Relaxed structures: Sr6Ca6SnSi5

Biaxial strain was applied to Sr6Ca6SnSi5 in the (0001) plane. Positive strain is tensile. The atoms and the rest of the lattice relaxed, so that the only stress is the imposed one.

Sr6Ca6SnSi5 (P-6), relaxed in vdW-DF3-opt2 (Quantum ESPRESSO):
{"group": "P-6", "cell": {"a": 8.067, "c": 9.651}, "sites": [["Ca", "3j", 0.2558, 0.254, 0], ["Ca", "3k", 0.0157, 0.7572, 0.5], ["Si", "1c", "1/3", "2/3", 0], ["Si", "1d", "1/3", "2/3", 0.5], ["Si", "1e", "2/3", "1/3", 0], ["Si", "2g", 0, 0, 0.2483], ["Sn", "1f", "2/3", "1/3", 0.5], ["Sr", "6l", 0.003, 0.4203, 0.2462]]}

Sr6Ca6SnSi5 (P-6), -1.5% biaxial strain in the (0001) plane, relaxed in r2SCAN (VASP):
{"group": "P-6", "cell": {"a": 8.027, "c": 9.849}, "sites": [["Ca", "3j", 0.2572, 0.2558, 0], ["Ca", "3k", 0.0177, 0.7573, 0.5], ["Si", "1c", "1/3", "2/3", 0], ["Si", "1d", "1/3", "2/3", 0.5], ["Si", "1e", "2/3", "1/3", 0], ["Si", "2g", 0, 0, 0.2482], ["Sn", "1f", "2/3", "1/3", 0.5], ["Sr", "6l", 0.0022, 0.4204, 0.2461]]}

Sr6Ca6SnSi5 (P-6), -1.5% biaxial strain in the (0001) plane, relaxed in PBEsol (VASP):
{"group": "P-6", "cell": {"a": 7.937, "c": 9.726}, "sites": [["Ca", "3j", 0.2559, 0.2545, 0], ["Ca", "3k", 0.0182, 0.7589, 0.5], ["Si", "1c", "1/3", "2/3", 0], ["Si", "1d", "1/3", "2/3", 0.5], ["Si", "1e", "2/3", "1/3", 0], ["Si", "2g", 0, 0, 0.2482], ["Sn", "1f", "2/3", "1/3", 0.5], ["Sr", "6l", 0.0025, 0.4214, 0.246]]}

Sr6Ca6SnSi5 (P-6), -1.5% biaxial strain in the (0001) plane, relaxed in vdW-DF3-opt2 (Quantum ESPRESSO):
{"group": "P-6", "cell": {"a": 7.945, "c": 9.739}, "sites": [["Ca", "3j", 0.2556, 0.2542, 0], ["Ca", "3k", 0.0172, 0.7583, 0.5], ["Si", "1c", "1/3", "2/3", 0], ["Si", "1d", "1/3", "2/3", 0.5], ["Si", "1e", "2/3", "1/3", 0], ["Si", "2g", 0, 0, 0.2483], ["Sn", "1f", "2/3", "1/3", 0.5], ["Sr", "6l", 0.0026, 0.4217, 0.2462]]}

Sr6Ca6SnSi5 (P-6), -0.75% biaxial strain in the (0001) plane, relaxed in r2SCAN (VASP):
{"group": "P-6", "cell": {"a": 8.088, "c": 9.808}, "sites": [["Ca", "3j", 0.2573, 0.2557, 0], ["Ca", "3k", 0.017, 0.7568, 0.5], ["Si", "1c", "1/3", "2/3", 0], ["Si", "1d", "1/3", "2/3", 0.5], ["Si", "1e", "2/3", "1/3", 0], ["Si", "2g", 0, 0, 0.2482], ["Sn", "1f", "2/3", "1/3", 0.5], ["Sr", "6l", 0.0024, 0.4198, 0.2461]]}

Sr6Ca6SnSi5 (P-6), -0.75% biaxial strain in the (0001) plane, relaxed in PBEsol (VASP):
{"group": "P-6", "cell": {"a": 7.998, "c": 9.682}, "sites": [["Ca", "3j", 0.256, 0.2544, 0], ["Ca", "3k", 0.0175, 0.7583, 0.5], ["Si", "1c", "1/3", "2/3", 0], ["Si", "1d", "1/3", "2/3", 0.5], ["Si", "1e", "2/3", "1/3", 0], ["Si", "2g", 0, 0, 0.2483], ["Sn", "1f", "2/3", "1/3", 0.5], ["Sr", "6l", 0.0027, 0.4207, 0.246]]}

Sr6Ca6SnSi5 (P-6), -0.75% biaxial strain in the (0001) plane, relaxed in vdW-DF3-opt2 (Quantum ESPRESSO):
{"group": "P-6", "cell": {"a": 8.006, "c": 9.695}, "sites": [["Ca", "3j", 0.2558, 0.2542, 0], ["Ca", "3k", 0.0164, 0.7577, 0.5], ["Si", "1c", "1/3", "2/3", 0], ["Si", "1d", "1/3", "2/3", 0.5], ["Si", "1e", "2/3", "1/3", 0], ["Si", "2g", 0, 0, 0.2483], ["Sn", "1f", "2/3", "1/3", 0.5], ["Sr", "6l", 0.0028, 0.4209, 0.2462]]}

Sr6Ca6SnSi5 (P-6), +0.75% biaxial strain in the (0001) plane, relaxed in r2SCAN (VASP):
{"group": "P-6", "cell": {"a": 8.21, "c": 9.725}, "sites": [["Ca", "3j", 0.2571, 0.2551, 0], ["Ca", "3k", 0.0156, 0.756, 0.5], ["Si", "1c", "1/3", "2/3", 0], ["Si", "1d", "1/3", "2/3", 0.5], ["Si", "1e", "2/3", "1/3", 0], ["Si", "2g", 0, 0, 0.2483], ["Sn", "1f", "2/3", "1/3", 0.5], ["Sr", "6l", 0.0028, 0.4189, 0.2461]]}

Sr6Ca6SnSi5 (P-6), +0.75% biaxial strain in the (0001) plane, relaxed in PBEsol (VASP):
{"group": "P-6", "cell": {"a": 8.119, "c": 9.595}, "sites": [["Ca", "3j", 0.256, 0.2539, 0], ["Ca", "3k", 0.0159, 0.7573, 0.5], ["Si", "1c", "1/3", "2/3", 0], ["Si", "1d", "1/3", "2/3", 0.5], ["Si", "1e", "2/3", "1/3", 0], ["Si", "2g", 0, 0, 0.2483], ["Sn", "1f", "2/3", "1/3", 0.5], ["Sr", "6l", 0.0033, 0.4198, 0.246]]}

Sr6Ca6SnSi5 (P-6), +0.75% biaxial strain in the (0001) plane, relaxed in vdW-DF3-opt2 (Quantum ESPRESSO):
{"group": "P-6", "cell": {"a": 8.127, "c": 9.609}, "sites": [["Ca", "3j", 0.2558, 0.2538, 0], ["Ca", "3k", 0.0149, 0.7567, 0.5], ["Si", "1c", "1/3", "2/3", 0], ["Si", "1d", "1/3", "2/3", 0.5], ["Si", "1e", "2/3", "1/3", 0], ["Si", "2g", 0, 0, 0.2484], ["Sn", "1f", "2/3", "1/3", 0.5], ["Sr", "6l", 0.0033, 0.4199, 0.2462]]}

Sr6Ca6SnSi5 (P-6), +1.5% biaxial strain in the (0001) plane, relaxed in r2SCAN (VASP):
{"group": "P-6", "cell": {"a": 8.272, "c": 9.678}, "sites": [["Ca", "3j", 0.2569, 0.2546, 0], ["Ca", "3k", 0.0148, 0.7558, 0.5], ["Si", "1c", "1/3", "2/3", 0], ["Si", "1d", "1/3", "2/3", 0.5], ["Si", "1e", "2/3", "1/3", 0], ["Si", "2g", 0, 0, 0.2483], ["Sn", "1f", "2/3", "1/3", 0.5], ["Sr", "6l", 0.0032, 0.4188, 0.2462]]}

Sr6Ca6SnSi5 (P-6), +1.5% biaxial strain in the (0001) plane, relaxed in PBEsol (VASP):
{"group": "P-6", "cell": {"a": 8.179, "c": 9.552}, "sites": [["Ca", "3j", 0.2559, 0.2535, 0], ["Ca", "3k", 0.0151, 0.757, 0.5], ["Si", "1c", "1/3", "2/3", 0], ["Si", "1d", "1/3", "2/3", 0.5], ["Si", "1e", "2/3", "1/3", 0], ["Si", "2g", 0, 0, 0.2483], ["Sn", "1f", "2/3", "1/3", 0.5], ["Sr", "6l", 0.0036, 0.4195, 0.246]]}

Sr6Ca6SnSi5 (P-6), +1.5% biaxial strain in the (0001) plane, relaxed in vdW-DF3-opt2 (Quantum ESPRESSO):
{"group": "P-6", "cell": {"a": 8.187, "c": 9.567}, "sites": [["Ca", "3j", 0.2558, 0.2535, 0], ["Ca", "3k", 0.0142, 0.7563, 0.5], ["Si", "1c", "1/3", "2/3", 0], ["Si", "1d", "1/3", "2/3", 0.5], ["Si", "1e", "2/3", "1/3", 0], ["Si", "2g", 0, 0, 0.2484], ["Sn", "1f", "2/3", "1/3", 0.5], ["Sr", "6l", 0.0035, 0.4195, 0.2462]]}

Sr6Ca6SnSi5 (P-6), +1.5% biaxial strain in the (0001) plane, other dimensions held, relaxed in r2SCAN (VASP):
{"group": "P-6", "cell": {"a": 8.272, "c": 9.768}, "sites": [["Ca", "3j", 0.2573, 0.2553, 0], ["Ca", "3k", 0.0152, 0.7555, 0.5], ["Si", "1c", "1/3", "2/3", 0], ["Si", "1d", "1/3", "2/3", 0.5], ["Si", "1e", "2/3", "1/3", 0], ["Si", "2g", 0, 0, 0.2483], ["Sn", "1f", "2/3", "1/3", 0.5], ["Sr", "6l", 0.0028, 0.4183, 0.2462]]}

Sr6Ca6SnSi5 (P-6), +1.5% biaxial strain in the (0001) plane, other dimensions held, relaxed in PBEsol (VASP):
{"group": "P-6", "cell": {"a": 8.179, "c": 9.638}, "sites": [["Ca", "3j", 0.2561, 0.2539, 0], ["Ca", "3k", 0.0156, 0.7569, 0.5], ["Si", "1c", "1/3", "2/3", 0], ["Si", "1d", "1/3", "2/3", 0.5], ["Si", "1e", "2/3", "1/3", 0], ["Si", "2g", 0, 0, 0.2483], ["Sn", "1f", "2/3", "1/3", 0.5], ["Sr", "6l", 0.0033, 0.4193, 0.246]]}

Sr6Ca6SnSi5 (P-6), +1.5% biaxial strain in the (0001) plane, other dimensions held, relaxed in vdW-DF3-opt2 (Quantum ESPRESSO):
{"group": "P-6", "cell": {"a": 8.187, "c": 9.652}, "sites": [["Ca", "3j", 0.2559, 0.2539, 0], ["Ca", "3k", 0.0146, 0.7563, 0.5], ["Si", "1c", "1/3", "2/3", 0], ["Si", "1d", "1/3", "2/3", 0.5], ["Si", "1e", "2/3", "1/3", 0], ["Si", "2g", 0, 0, 0.2484], ["Sn", "1f", "2/3", "1/3", 0.5], ["Sr", "6l", 0.0033, 0.4194, 0.2462]]}
